Computed properties of SrAgAsO4 (Cmcm)

The starting structure is a calculated one, made by putting other elements into a structure from the Materials Project or the Crystallography Open Database and relaxing it with the learned potential PET-OMat.

We optimised the atoms and lattice with plane-wave r2SCAN in our DFT code, keeping the symmetry. For comparison we relaxed it with PBEsol (our DFT code) and the machine-learned potential MACE-MPA-0.

Computing times, on virtual CPUs of a shared AMD EPYC server
Method | k-points | One run
r2SCAN (our DFT code) | 5×5×4 | 63 s on 1 CPU
r2SCAN (VASP) | 5×5×4 | not given
PBEsol (our DFT code) | 5×5×4 | 41 s on 1 CPU
mBEEF (VASP) | 5×5×4 | not given
LAK (VASP) | 5×5×4 | not given
DD-r2SCANH (our DFT code) | 3×3×2 | 92 s on 1 CPU
HSE06 (VASP) | 2×2×2 | not given
MACE-MPA-0 | n/a | under 1 s on 1 CPU
One run is the wall time to compute the 14-atom cell from scratch, at fixed geometry with those k-points, plus any analysis of its bands, orbitals and charges, which differs between methods. One run of DD-r2SCANH (our DFT code) leaves out the run for its permittivity. Semilocal runs correct the energies, forces and stresses of HSE06 (VASP) for a coarse k-mesh, and a single run's time leaves them out.

data_SrAgAsO4
_symmetry_space_group_name_H-M 'Cmcm'
_symmetry_Int_Tables_number 63
_cell_length_a 6.1
_cell_length_b 9.677
_cell_length_c 7.206
_cell_angle_alpha 90
_cell_angle_beta 90
_cell_angle_gamma 90
loop_
_atom_site_label
_atom_site_fract_x
_atom_site_fract_y
_atom_site_fract_z
O1 0 0.2521 0.0593
O2 0.2231 0.459 0.25
As1 0 0.353 0.25
Sr1 0 0 0
Ag1 0 0.6854 0.25

Sr has 6 O at 2.48 to 2.50 Å; Ag has 4 O at 2.31 to 2.58 Å; As has 4 O at 1.69 to 1.70 Å.

Property | r2SCAN | PBEsol | MACE-MPA-0
Formation energy (eV/atom) | −1.814 | −1.662 | −1.782
Bulk modulus (GPa) | n/a | 86 | 71
Shear modulus (GPa) | n/a | 25 | 23

At 0 K, PBEsol finds no imaginary vibration at the zone centre, though MACE-MPA-0 finds a vibration that is very soft or unstable.